Relaxed structures: Gd2SCl4

Films of Gd2SCl4 with (001) faces were cut to different thicknesses. Each has the bulk's composition, and bare surfaces. The in-plane lattice was held at the bulk's, and all atoms relaxed.

Gd2SCl4 (C2/c), spin-polarized, relaxed in r2SCAN:
{"group": "C2/c", "cell": {"a": 15.252, "b": 6.374, "c": 6.949, "beta": 98.04}, "sites": [["Cl", "8f", 0.0899, 0.3991, 0.4223], ["Cl", "8f", 0.2191, 0.0811, 0.8191], ["Gd", "8f", 0.1076, 0.2056, 0.0777], ["S", "4e", 0, 0.0641, 0.75]]}

The (001) surface of Gd2SCl4 (C2/c), 3.4 Å film, spin-polarized, relaxed in PBEsol:
7
Lattice="8.0797 0.0001 0 -2.4513 5.7966 0 0 0 15.4008" pbc="T T F"
Cl -0.256 2.429 5.971
Cl 4.243 1.57 6.772
Gd 1.749 2.08 7.604
S -1.558 5.502 7.7
Gd 6.672 0.745 7.797
Cl 2.849 4.397 8.629
Cl -0.262 2.427 9.43

The (001) surface of Gd2SCl4 (C2/c), 3.4 Å film, spin-polarized, relaxed in r2SCAN:
7
Lattice="8.2662 0.0346 0 -2.4832 5.872 0 0 0 15.4008" pbc="T T F"
Cl -0.23 2.466 5.959
Cl 4.343 1.631 6.829
Gd 1.787 2.096 7.621
S -1.573 5.581 7.7
Gd 6.853 0.777 7.78
Cl 2.924 4.492 8.572
Cl -0.274 2.448 9.442

The (001) surface of Gd2SCl4 (C2/c), 6.8 Å film, spin-polarized, relaxed in PBEsol:
14
Lattice="8.0797 0.0001 0 -2.4513 5.7966 0 0 0 18.8185" pbc="T T F"
Cl 0.297 2.733 6.388
Cl 3.937 1.182 6.923
Gd 6.59 0.951 7.106
S -1.751 5.559 7.815
Cl 3.521 4.288 8.117
Gd 1.856 1.994 8.645
Cl 6.632 2.116 9.331
Cl 0.734 4.415 9.487
Gd 5.51 4.538 10.174
Cl 3.845 2.243 10.701
S 1.037 0.973 11.004
Gd 0.776 5.58 11.713
Cl 3.429 5.35 11.896
Cl -1.01 3.799 12.43

The (001) surface of Gd2SCl4 (C2/c), 6.8 Å film, spin-polarized, relaxed in r2SCAN:
14
Lattice="8.2662 0.0346 0 -2.4832 5.872 0 0 0 18.8185" pbc="T T F"
Cl 0.308 2.761 6.362
Cl 4.064 1.212 6.901
Gd 6.763 1.004 7.106
S -1.782 5.648 7.826
Cl 3.638 4.378 8.097
Gd 1.939 2.011 8.618
Cl 6.747 2.214 9.332
Cl 0.817 4.446 9.487
Gd 5.625 4.649 10.2
Cl 3.926 2.282 10.721
S 1.08 0.977 10.992
Gd 0.8 5.656 11.712
Cl 3.5 5.448 11.918
Cl -1.01 3.865 12.456

The (001) surface of Gd2SCl4 (C2/c), 10.3 Å film, spin-polarized, relaxed in PBEsol:
21
Lattice="8.0797 0.0001 0 -2.4513 5.7966 0 0 0 22.2363" pbc="T T F"
Cl 6.571 0.167 4.293
Cl 0.706 3.029 6.341
Gd 7.143 0.954 6.543
S 1.098 0.031 7.829
Cl 3.48 4.657 7.994
Cl 6.621 2.357 8.814
Gd 1.513 2.468 8.86
Gd 5.482 4.679 9.893
Cl 0.681 4.671 10.056
Cl 3.732 2.403 10.451
S 0.805 1.124 11.118
Cl 3.477 5.711 11.785
Cl 6.426 3.684 12.18
Gd 3.076 0.244 12.344
Gd -0.653 1.553 13.376
Cl 1.497 3.607 13.422
Cl 4.487 1.666 14.242
S 1.385 0.153 14.407
Gd 2.14 2.255 15.693
Cl -0.493 2.522 15.895
Cl 3.104 2.117 17.943

The (001) surface of Gd2SCl4 (C2/c), 10.3 Å film, spin-polarized, relaxed in r2SCAN:
21
Lattice="8.2662 0.0346 0 -2.4832 5.872 0 0 0 22.2363" pbc="T T F"
Cl 6.787 0.186 4.242
Cl 0.758 3.075 6.312
Gd 7.35 1.014 6.499
S 1.113 0.038 7.822
Cl 3.593 4.809 7.968
Cl 6.78 2.455 8.777
Gd 1.547 2.496 8.858
Gd 5.601 4.781 9.877
Cl 0.781 4.732 10.082
Cl 3.817 2.439 10.407
S 0.839 1.119 11.118
Cl 3.6 5.809 11.829
Cl 6.553 3.711 12.155
Gd 3.16 0.288 12.359
Gd -0.642 1.57 13.378
Cl 1.525 3.694 13.459
Cl 4.539 1.748 14.269
S 1.423 0.169 14.415
Gd 2.162 2.281 15.737
Cl -0.508 2.539 15.924
Cl 3.148 2.108 17.994
